Monoclinic Sc4STe5 from first principles

The starting structure is a calculated one from the Alexandria database (agm003656785).

Method
PBEsol: plane-wave DFT, gave the structure
HSE06: hybrid DFT, relaxed for itself
MACE-MPA-0: machine-learned potential, relaxed for itself

Computing times, on virtual CPUs of a shared AMD EPYC server
Method | k-points | One run
PBEsol | 9×5×9 | 2.7 min on 1 CPU
r2SCAN | 9×5×9 | 72 s on 2 CPUs
HISS | 9×5×9 | 1.7 min on 16 CPUs
HSE06 | 9×5×9 | 1.8 min on 16 CPUs
MACE-MPA-0 | n/a | under 1 s on 1 CPU
One run is the wall time to compute the 10-atom cell from scratch, at fixed geometry with those k-points, plus any analysis of its bands, orbitals and charges, which differs between methods.

The formation energy's elemental references include the S8 molecule. HSE06 tends to make a metal's bands too wide and its moments too large, so a GGA is often nearer to measurement. The density of states is a broadened average over interpolated bands, and can be 20% or more from the value at the Fermi level itself.

Properties
Property | PBEsol | HSE06 | MACE-MPA-0
Formation energy (eV/atom) | −1.277 | −1.467 | −1.278
Volume per atom (Å³) | 26.29 | 28.09 | 28.38
Bulk modulus (GPa) | n/a | n/a | 30
Density of states at E_F (states/eV per atom) | 0.30 | 0.09 | n/a

It has no band gap in PBEsol, and the states at the Fermi level are mainly Te p and Sc d. It has none in HISS or HSE06 either.

Stability
At 0 K, MACE-MPA-0 finds no imaginary vibration in a supercell of 80 atoms.

Structure
The crystal is monoclinic (C2/m). Its primitive cell in JSON:
{"lattice_angstrom": [[0.0, 3.8993, 0.0], [-1.7174, 0.0, 7.8062], [8.6361, -1.9496, 0.0015]], "species": ["S", "Sc", "Sc", "Sc", "Sc", "Te", "Te", "Te", "Te", "Te"], "fractional": [[0.0, 0.5, 0.0], [0.1599, 0.5794, 0.3198], [0.8401, 0.4206, 0.6802], [0.4993, 0.2628, 0.9986], [0.5007, 0.7372, 0.0014], [0.0, 0.0, 0.0], [0.3325, 0.6815, 0.6649], [0.6675, 0.3185, 0.3351], [0.3339, 0.162, 0.6679], [0.6661, 0.838, 0.3321]]}